Relaxed structures: In3Ga2P2Sb3

In In3Ga2P2Sb3, one In atom in 9 (site 1 of 2) was replaced by Cd, Sn or Pb. All runs used one cell of 30 atoms, in which the atoms and the lattice relaxed.

In3Ga2P2Sb3 (C2), relaxed in vdW-DF2 (VASP):
{"group": "C2", "cell": {"a": 14.201, "b": 6.394, "c": 9.996, "beta": 134.7}, "sites": [["Ga", "4c", 0.2071, 0.0748, 0.1185], ["In", "2b", 0, 0.1438, 0.5], ["In", "4c", 0.1139, 0.6035, 0.3159], ["P", "4c", 0.2037, 0.3648, 0.6061], ["Sb", "2a", 0, 0.3206, 0], ["Sb", "4c", 0.1088, 0.8497, 0.8065]]}

In3Ga2P2Sb3 (C2), relaxed in r2SCAN+rVV10 (our DFT code):
{"group": "C2", "cell": {"a": 13.587, "b": 6.107, "c": 9.563, "beta": 134.71}, "sites": [["Ga", "4c", 0.2071, 0.9244, 0.2968], ["In", "2b", 0, 0.8557, 0.5], ["In", "4c", 0.114, 0.3966, 0.9128], ["P", "4c", 0.204, 0.6348, 0.8013], ["Sb", "2a", 0, 0.6812, 0], ["Sb", "4c", 0.1091, 0.1507, 0.4116]]}

In3Ga2P2Sb3 (C2), relaxed in HSE06 (our DFT code):
{"group": "C2", "cell": {"a": 13.648, "b": 6.129, "c": 9.609, "beta": 134.73}, "sites": [["Ga", "4c", 0.207, 0.9238, 0.2965], ["In", "2b", 0, 0.8568, 0.5], ["In", "4c", 0.114, 0.3968, 0.9124], ["P", "4c", 0.2037, 0.6358, 0.8012], ["Sb", "2a", 0, 0.6794, 0], ["Sb", "4c", 0.1086, 0.1506, 0.4108]]}

Cd substituting for In (site 1 of 2) in In3Ga2P2Sb3 (C2), 1 in 9, relaxed in r2SCAN (our DFT code):
30
Lattice="6.8113 0.0141 6.7855 -6.878 0.0089 6.852 -6.8482 -9.1639 0.0178" pbc="T T T"
In -4.673 -5.485 0.62
Ga -7.656 -8.687 2.049
Sb -5.554 -3.959 2.813
Sb 1.313 -0.918 2.785
In -3.46 -8.255 3.413
In -3.448 -2.171 3.428
Sb -1.32 -3.941 4.025
Sb -8.174 -7.065 4.076
Ga -6.08 -5.652 4.807
Ga 0.808 -2.576 4.812
P -4.188 -6.915 5.488
P -4.186 -0.815 5.465
In -2.187 -5.469 6.222
Cd -9.094 -8.52 6.301
Sb -0.022 -7.2 6.791
Sb -0.055 -1.054 6.781
Sb -6.881 -4.154 6.851
In -4.737 -8.544 7.429
In -4.722 -2.41 7.402
P -9.574 -6.905 8.233
P -2.729 -3.86 8.174
P 4.127 -0.804 8.154
Ga -0.848 -2.56 8.808
Ga -7.711 -5.633 8.89
Sb -5.575 -7.009 9.643
In -3.434 -5.248 10.235
Sb -1.395 -0.896 10.82
Ga -6.105 -8.719 11.617
P -4.196 -3.874 12.286
In -2.221 -2.405 13.046

Cd substituting for In (site 1 of 2) in In3Ga2P2Sb3 (C2), 1 in 9, relaxed in PBEsol (our DFT code):
30
Lattice="6.7787 0.0137 6.7506 -6.8451 0.0086 6.8167 -6.8153 -9.1136 0.0181" pbc="T T T"
In -4.649 -5.454 0.617
Ga -7.623 -8.64 2.04
Sb -5.525 -3.936 2.801
Sb 1.308 -0.912 2.771
In -3.446 -8.206 3.396
In -3.432 -2.156 3.41
Sb -1.315 -3.918 4.002
Sb -8.141 -7.032 4.065
Ga -6.05 -5.624 4.781
Ga 0.807 -2.563 4.789
P -4.152 -0.807 5.442
P -4.164 -6.88 5.464
In -2.175 -5.438 6.19
Cd -9.054 -8.472 6.27
Sb -0.065 -1.039 6.741
Sb -0.021 -7.159 6.756
Sb -6.847 -4.131 6.816
In -4.715 -8.498 7.391
In -4.698 -2.397 7.362
P -2.72 -3.842 8.129
P 4.102 -0.802 8.109
P -9.53 -6.878 8.181
Ga -7.677 -5.608 8.844
Ga -0.845 -2.547 8.759
Sb -5.545 -6.969 9.596
In -3.413 -5.216 10.183
Sb -1.391 -0.89 10.761
Ga -6.073 -8.675 11.558
P -4.17 -3.856 12.226
In -2.21 -2.392 12.98

Cd substituting for In (site 1 of 2) in In3Ga2P2Sb3 (C2), 1 in 9, relaxed in vdW-DF2 (VASP):
30
Lattice="7.0908 0.0197 7.063 -7.1728 0.0126 7.1448 -7.1366 -9.5388 0.0191" pbc="T T T"
In -4.868 -5.704 0.651
Ga -7.988 -9.044 2.129
Sb -5.789 -4.115 2.926
Sb 1.369 -0.953 2.892
In -3.611 -8.589 3.557
In -3.597 -2.259 3.572
Sb -1.38 -4.098 4.196
Sb -8.52 -7.357 4.255
Ga -6.334 -5.885 5.013
Ga 0.847 -2.682 5.016
P -4.363 -7.195 5.715
P -4.361 -0.85 5.694
In -2.287 -5.684 6.478
Cd -9.493 -8.86 6.573
Sb -0.028 -7.484 7.068
Sb -7.176 -4.319 7.141
Sb -0.062 -1.083 7.057
In -4.94 -8.885 7.74
In -4.925 -2.507 7.716
P -2.854 -4.017 8.516
P 4.288 -0.834 8.492
P -9.99 -7.182 8.588
Ga -0.904 -2.659 9.168
Ga -8.053 -5.861 9.263
Sb -5.816 -7.29 10.043
In -3.587 -5.458 10.667
Sb -1.467 -0.925 11.278
Ga -6.365 -9.077 12.107
P -4.376 -4.026 12.803
In -2.328 -2.494 13.592

Cd substituting for In (site 1 of 2) in In3Ga2P2Sb3 (C2), 1 in 9, relaxed in r2SCAN+rVV10 (our DFT code):
30
Lattice="6.7814 0.014 6.7539 -6.8482 0.0088 6.8205 -6.8183 -9.1238 0.0179" pbc="T T T"
In -4.654 -5.461 0.615
Ga -7.623 -8.651 2.042
Sb -5.529 -3.942 2.802
Sb 1.308 -0.914 2.773
In -3.447 -8.216 3.398
In -3.433 -2.16 3.411
Sb -1.315 -3.923 4.005
Sb -8.14 -7.036 4.059
Ga -6.054 -5.628 4.784
Ga 0.805 -2.566 4.788
P -4.165 -0.809 5.441
P -4.169 -6.884 5.465
In -2.175 -5.445 6.194
Cd -9.054 -8.483 6.275
Sb -0.058 -1.05 6.748
Sb -0.022 -7.171 6.76
Sb -6.851 -4.138 6.819
In -4.719 -8.507 7.394
In -4.702 -2.4 7.366
P -2.718 -3.843 8.135
P 4.108 -0.8 8.114
P -9.533 -6.874 8.194
Ga -0.844 -2.55 8.767
Ga -7.676 -5.61 8.85
Sb -5.55 -6.978 9.6
In -3.417 -5.223 10.188
Sb -1.391 -0.891 10.767
Ga -6.079 -8.683 11.562
P -4.176 -3.857 12.23
In -2.21 -2.395 12.987

Cd substituting for In (site 1 of 2) in In3Ga2P2Sb3 (C2), 1 in 9, relaxed in HSE06 (our DFT code):
30
Lattice="6.8179 0.0122 6.783 -6.8646 0.0146 6.8293 -6.8397 -9.1836 0.0052" pbc="T T T"
In -4.666 -5.497 0.615
Ga -7.647 -8.708 2.033
Sb -5.543 -3.965 2.799
Sb 1.318 -0.916 2.781
In -3.447 -8.278 3.397
In -3.443 -2.179 3.418
Sb -8.164 -7.065 4.047
Sb -1.315 -3.945 4.017
Ga -6.063 -5.664 4.792
Ga 0.818 -2.584 4.809
P -4.173 -0.817 5.448
P -4.167 -6.936 5.471
In -2.175 -5.482 6.205
Cd -9.069 -8.539 6.268
Sb -0.009 -7.205 6.777
Sb -6.865 -4.148 6.826
Sb -0.04 -1.049 6.77
In -4.716 -8.565 7.41
In -4.707 -2.411 7.384
P -2.721 -3.868 8.149
P 4.132 -0.813 8.142
P -9.559 -6.915 8.198
Ga -0.833 -2.567 8.792
Ga -7.694 -5.639 8.863
Sb -5.554 -7.017 9.61
In -3.416 -5.258 10.207
Sb -1.38 -0.891 10.797
Ga -6.079 -8.733 11.587
P -4.168 -3.883 12.257
In -2.2 -2.41 13.016

Sn substituting for In (site 1 of 2) in In3Ga2P2Sb3 (C2), 1 in 9, relaxed in r2SCAN (our DFT code) (doubtful: the k-mesh, or the interpolation on it, may be too coarse):
30
Lattice="6.7864 0.0107 6.8165 -6.8791 0.0311 6.9095 -6.8191 -9.2302 0.0184" pbc="T T T"
Ga -7.629 -8.782 2.049
Sb -5.539 -3.997 2.848
Sb 1.316 -0.928 2.804
In -3.427 -8.333 3.449
In -3.434 -2.187 3.431
Sb -8.155 -7.065 4.039
Sb -1.346 -4.001 4.04
Ga 0.779 -2.615 4.79
Ga -6.05 -5.66 4.872
P -4.174 -6.968 5.507
P -4.185 -0.827 5.507
Sn -9.015 -8.569 6.31
In -2.189 -5.502 6.268
Sb -0.037 -7.259 6.84
Sb -6.878 -4.154 6.891
Sb -0.012 -1.128 6.857
In 2.091 -5.486 7.432
In -4.711 -8.553 7.477
In -4.718 -2.424 7.502
P -2.736 -3.9 8.236
P 4.084 -0.815 8.188
P -9.577 -6.92 8.291
Ga -7.677 -5.63 8.939
Ga -0.877 -2.586 8.912
Sb -5.572 -7.051 9.697
In -3.494 -5.234 10.313
Sb -1.387 -0.888 10.905
Ga -6.098 -8.712 11.706
P -4.219 -3.868 12.377
In -2.244 -2.387 13.13

Sn substituting for In (site 1 of 2) in In3Ga2P2Sb3 (C2), 1 in 9, relaxed in PBEsol (our DFT code) (doubtful: the k-mesh, or the interpolation on it, may be too coarse):
30
Lattice="6.756 0.0065 6.7836 -6.8452 0.0226 6.873 -6.7899 -9.1892 0.0251" pbc="T T T"
Ga -7.601 -8.749 2.049
Sb -5.505 -3.983 2.836
Sb 1.31 -0.923 2.797
In -3.405 -8.301 3.431
In -3.417 -2.174 3.419
Sb -8.124 -7.023 4.017
Sb -1.35 -3.992 4.017
Ga -6.016 -5.64 4.849
Ga 0.766 -2.607 4.767
P -4.147 -6.945 5.479
P -4.157 -0.828 5.491
In -2.182 -5.483 6.242
Sn -8.962 -8.537 6.27
Sb -0.042 -7.229 6.819
Sb -0.011 -1.128 6.834
Sb -6.845 -4.138 6.857
In -4.687 -8.516 7.439
In 2.084 -5.472 7.394
In -4.694 -2.418 7.469
P 4.058 -0.819 8.148
P -9.531 -6.914 8.236
P -2.728 -3.894 8.197
Ga -7.639 -5.623 8.889
Ga -0.875 -2.59 8.875
Sb -5.541 -7.03 9.656
In -3.487 -5.208 10.267
Sb -1.375 -0.897 10.856
Ga -6.064 -8.683 11.659
P -4.201 -3.857 12.325
In -2.234 -2.388 13.07

Sn substituting for In (site 1 of 2) in In3Ga2P2Sb3 (C2), 1 in 9, relaxed in vdW-DF2 (VASP) (doubtful: the k-mesh, or the interpolation on it, may be too coarse):
30
Lattice="7.0705 0.0069 7.0978 -7.1629 0.0208 7.1903 -7.1074 -9.615 0.0276" pbc="T T T"
Ga -7.964 -9.157 2.135
Sb 1.366 -0.966 2.922
Sb -5.76 -4.168 2.964
In -3.567 -8.695 3.593
In -3.573 -2.279 3.577
Sb -8.503 -7.353 4.212
Sb -1.41 -4.177 4.207
Ga 0.806 -2.73 4.992
Ga -6.29 -5.907 5.081
P -4.339 -7.268 5.733
P -4.349 -0.864 5.744
In -2.288 -5.733 6.527
Sn -9.389 -8.934 6.557
Sb -0.046 -7.553 7.136
Sb -0.016 -1.171 7.149
Sb -7.161 -4.328 7.174
In 2.186 -5.724 7.741
In -4.902 -8.911 7.79
In -4.91 -2.531 7.822
P 4.247 -0.859 8.526
P -9.972 -7.242 8.619
P -2.856 -4.073 8.582
Ga -7.996 -5.889 9.292
Ga -0.919 -2.714 9.279
Sb -5.798 -7.358 10.099
In -3.65 -5.455 10.742
Sb -1.438 -0.943 11.363
Ga -6.347 -9.085 12.207
P -4.397 -4.039 12.891
In -2.34 -2.503 13.668

Sn substituting for In (site 1 of 2) in In3Ga2P2Sb3 (C2), 1 in 9, relaxed in r2SCAN+rVV10 (our DFT code) (doubtful: the k-mesh, or the interpolation on it, may be too coarse):
30
Lattice="6.754 0.0103 6.783 -6.8496 0.0328 6.8789 -6.7868 -9.1906 0.019" pbc="T T T"
Ga -7.593 -8.747 2.043
Sb -5.513 -3.979 2.838
Sb 1.312 -0.924 2.791
In -3.411 -8.293 3.433
In -3.419 -2.175 3.416
Sb -8.12 -7.036 4.02
Sb -1.342 -3.985 4.019
Ga -6.024 -5.637 4.849
Ga 0.775 -2.606 4.764
P -4.155 -6.936 5.482
P -4.165 -0.822 5.483
In -2.178 -5.479 6.241
Sn -8.971 -8.53 6.286
Sb -0.037 -7.231 6.808
Sb -0.013 -1.127 6.823
Sb -6.849 -4.135 6.859
In -4.694 -8.516 7.441
In 2.077 -5.461 7.395
In -4.698 -2.412 7.466
P 4.061 -0.81 8.147
P -2.725 -3.883 8.197
P -9.537 -6.886 8.252
Ga -7.644 -5.604 8.9
Ga -0.875 -2.574 8.871
Sb -5.547 -7.02 9.653
In -3.479 -5.209 10.266
Sb -1.384 -0.882 10.852
Ga -6.071 -8.675 11.652
P -4.201 -3.85 12.321
In -2.236 -2.373 13.07

Sn substituting for In (site 1 of 2) in In3Ga2P2Sb3 (C2), 1 in 9, relaxed in HSE06 (our DFT code):
30
Lattice="6.8093 0.0119 6.8154 -6.8804 0.0237 6.8865 -6.837 -9.2262 0.0116" pbc="T T T"
Ga -7.641 -8.779 2.035
Sb -5.552 -3.992 2.831
Sb 1.327 -0.923 2.798
In -3.439 -8.327 3.441
In -3.442 -2.2 3.415
Sb -8.164 -7.065 4.028
Sb -1.34 -3.985 4.044
Ga 0.8 -2.61 4.79
Ga -6.054 -5.661 4.854
P -4.171 -6.967 5.5
P -4.194 -0.843 5.483
Sn -9.036 -8.579 6.291
In -2.184 -5.505 6.252
Sb -0.027 -7.246 6.828
Sb 0.008 -1.119 6.848
Sb -6.886 -4.149 6.873
In 2.105 -5.486 7.428
In -4.708 -8.558 7.464
In -4.72 -2.433 7.476
P -2.735 -3.901 8.215
P 4.105 -0.82 8.182
P -9.591 -6.915 8.278
Ga -7.686 -5.628 8.923
Ga -0.869 -2.584 8.892
Sb -5.568 -7.047 9.671
In -3.477 -5.249 10.286
Sb -1.387 -0.888 10.886
Ga -6.102 -8.72 11.671
P -4.198 -3.883 12.348
In -2.232 -2.398 13.101

Pb substituting for In (site 1 of 2) in In3Ga2P2Sb3 (C2), 1 in 9, relaxed in r2SCAN (our DFT code):
30
Lattice="6.8233 0.0308 6.8294 -6.8864 0.0344 6.8926 -6.8526 -9.2528 -0.0123" pbc="T T T"
Ga -7.64 -8.803 2.003
Sb -5.578 -4.004 2.831
Sb 1.339 -0.921 2.79
In -3.473 -8.317 3.446
In -3.453 -2.213 3.391
Sb -8.139 -7.056 3.959
Sb -1.323 -3.96 4.062
Ga 0.834 -2.608 4.791
Ga -6.059 -5.67 4.854
P -4.278 -0.895 5.432
P -4.183 -6.965 5.518
Pb -9.062 -8.593 6.302
In -2.176 -5.507 6.256
Sb -0.013 -7.269 6.8
Sb -6.909 -4.168 6.878
Sb 0.084 -1.154 6.867
In 2.095 -5.472 7.433
In -4.707 -8.569 7.476
In -4.745 -2.437 7.457
P -2.738 -3.881 8.206
P 4.14 -0.797 8.189
P -9.62 -6.83 8.364
Ga -0.87 -2.577 8.896
Ga -7.696 -5.6 8.96
Sb -5.58 -7.044 9.675
In -3.464 -5.249 10.274
Sb -1.414 -0.863 10.872
Ga -6.139 -8.746 11.642
P -4.185 -3.88 12.343
In -2.227 -2.376 13.104

Pb substituting for In (site 1 of 2) in In3Ga2P2Sb3 (C2), 1 in 9, relaxed in PBEsol (our DFT code):
30
Lattice="6.7854 0.0228 6.7928 -6.8562 0.0347 6.8637 -6.813 -9.2053 -0.0032" pbc="T T T"
Ga -7.599 -8.764 2.002
Sb -5.543 -3.98 2.828
Sb 1.334 -0.92 2.782
In -3.45 -8.276 3.436
In -3.432 -2.193 3.382
Sb -8.101 -7.011 3.935
Sb -1.327 -3.951 4.042
Ga -6.025 -5.641 4.84
Ga 0.825 -2.607 4.766
P -4.243 -0.883 5.422
P -4.159 -6.937 5.499
In -2.168 -5.486 6.234
Pb -8.998 -8.545 6.269
Sb -0.015 -7.236 6.775
Sb 0.075 -1.159 6.837
Sb -6.877 -4.142 6.851
In -4.686 -8.53 7.446
In 2.083 -5.449 7.399
In -4.721 -2.423 7.429
P 4.107 -0.801 8.146
P -2.733 -3.871 8.168
P -9.579 -6.815 8.314
Ga -7.664 -5.581 8.918
Ga -0.874 -2.573 8.862
Sb -5.553 -7.012 9.636
In -3.456 -5.22 10.23
Sb -1.411 -0.862 10.824
Ga -6.102 -8.704 11.599
P -4.168 -3.867 12.293
In -2.223 -2.367 13.046

Pb substituting for In (site 1 of 2) in In3Ga2P2Sb3 (C2), 1 in 9, relaxed in vdW-DF2 (VASP):
30
Lattice="7.1019 0.0182 7.1106 -7.1747 0.026 7.1836 -7.1331 -9.635 0.0067" pbc="T T T"
Ga -7.965 -9.174 2.096
Sb 1.386 -0.963 2.916
Sb -5.789 -4.17 2.956
In -3.605 -8.679 3.603
In -3.589 -2.297 3.551
Sb -8.486 -7.335 4.131
Sb -1.39 -4.144 4.235
Ga 0.858 -2.735 5.001
Ga -6.299 -5.914 5.069
P -4.444 -0.928 5.687
P -4.353 -7.27 5.755
In -2.278 -5.743 6.523
Pb -9.419 -8.948 6.556
Sb -0.021 -7.57 7.101
Sb -7.194 -4.345 7.174
Sb 0.07 -1.209 7.163
In -4.9 -8.934 7.802
In 2.191 -5.715 7.751
In -4.942 -2.544 7.79
P 4.296 -0.847 8.534
P -2.862 -4.057 8.558
P -10.021 -7.155 8.71
Ga -8.025 -5.862 9.328
Ga -0.912 -2.711 9.271
Sb -5.812 -7.353 10.09
In -3.625 -5.468 10.712
Sb -1.469 -0.922 11.34
Ga -6.384 -9.123 12.159
P -4.368 -4.055 12.872
In -2.325 -2.496 13.656

Pb substituting for In (site 1 of 2) in In3Ga2P2Sb3 (C2), 1 in 9, relaxed in r2SCAN+rVV10 (our DFT code):
30
Lattice="6.7918 0.0322 6.7966 -6.8555 0.0356 6.8604 -6.8216 -9.2144 -0.0137" pbc="T T T"
Ga -7.606 -8.77 1.995
Sb -5.554 -3.988 2.819
Sb 1.337 -0.916 2.775
In -3.46 -8.276 3.429
In -3.437 -2.203 3.371
Sb -8.103 -7.032 3.942
Sb -1.318 -3.941 4.042
Ga -6.033 -5.648 4.831
Ga 0.832 -2.597 4.764
P -4.257 -0.891 5.405
P -4.163 -6.933 5.494
In -2.163 -5.484 6.228
Pb -9.022 -8.558 6.279
Sb -0.012 -7.242 6.767
Sb -6.879 -4.15 6.844
Sb 0.085 -1.15 6.832
In -4.69 -8.531 7.439
In 2.08 -5.445 7.395
In -4.725 -2.426 7.418
P 4.12 -0.79 8.146
P -2.726 -3.864 8.165
P -9.578 -6.795 8.323
Ga -7.66 -5.574 8.919
Ga -0.868 -2.564 8.853
Sb -5.554 -7.011 9.631
In -3.446 -5.225 10.225
Sb -1.41 -0.855 10.816
Ga -6.113 -8.709 11.584
P -4.165 -3.861 12.284
In -2.216 -2.361 13.041

Pb substituting for In (site 1 of 2) in In3Ga2P2Sb3 (C2), 1 in 9, relaxed in HSE06 (our DFT code):
30
Lattice="6.8228 0.022 6.8288 -6.8866 0.0278 6.8927 -6.851 -9.2438 -0.0015" pbc="T T T"
Ga -7.637 -8.793 2.008
Sb -5.57 -3.999 2.83
Sb 1.339 -0.923 2.794
In -3.453 -2.212 3.396
In -3.469 -8.32 3.455
Sb -8.142 -7.047 3.963
Sb -1.329 -3.961 4.068
Ga 0.832 -2.61 4.799
Ga -6.056 -5.664 4.856
P -4.269 -0.897 5.445
P -4.179 -6.97 5.524
Pb -9.049 -8.59 6.299
In -2.179 -5.508 6.258
Sb -0.016 -7.26 6.807
Sb -6.908 -4.165 6.884
Sb 0.084 -1.154 6.877
In 2.098 -5.479 7.439
In -4.701 -8.569 7.484
In -4.746 -2.44 7.464
P -2.744 -3.89 8.209
P 4.135 -0.811 8.191
P -9.627 -6.851 8.365
Ga -0.87 -2.583 8.902
Ga -7.701 -5.609 8.963
Sb -5.578 -7.048 9.679
In -3.467 -5.256 10.276
Sb -1.415 -0.875 10.884
Ga -6.133 -8.748 11.653
P -4.183 -3.897 12.349
In -2.228 -2.392 13.108
